Relaxed structures: La2FeAlO6

In La2FeAlO6, one Fe atom in 4 was replaced by Mg, Mn or Ni. All runs used one cell of 40 atoms, in which the atoms and the lattice relaxed.

Mg substituting for Fe in La2FeAlO6 (R-3), 1 in 4, spin-polarized, relaxed in PBEsol (VASP):
{"group": "R-3", "cell": {"a": 10.78, "c": 13.047}, "sites": [["Al", "3a", 0, 0, 0], ["Al", "9e", 0, 0.5, 0], ["Fe", "9d", 0, 0.5, 0.5], ["La", "6c", 0, 0, 0.2517], ["La", "18f", 0.0004, 0.4987, 0.2498], ["Mg", "3b", 0, 0, 0.5], ["O", "18f", 0.0029, 0.7279, 0.2451], ["O", "18f", 0.0055, 0.7761, 0.7465], ["O", "18f", 0.0622, 0.8872, 0.4128], ["O", "18f", 0.0641, 0.1657, 0.917]]}

Ni substituting for Fe in La2FeAlO6 (R-3), 1 in 4, spin-polarized, relaxed in PBEsol (VASP):
{"group": "R-3", "cell": {"a": 10.776, "c": 13.024}, "sites": [["Al", "3a", 0, 0, 0], ["Al", "9e", 0, 0.5, 0], ["Fe", "9d", 0, 0.5, 0.5], ["La", "6c", 0, 0, 0.2536], ["La", "18f", 0.0006, 0.4994, 0.2494], ["Ni", "3b", 0, 0, 0.5], ["O", "18f", 0.003, 0.7285, 0.2458], ["O", "18f", 0.0044, 0.7752, 0.7467], ["O", "18f", 0.0614, 0.8869, 0.4133], ["O", "18f", 0.0639, 0.1659, 0.917]]}
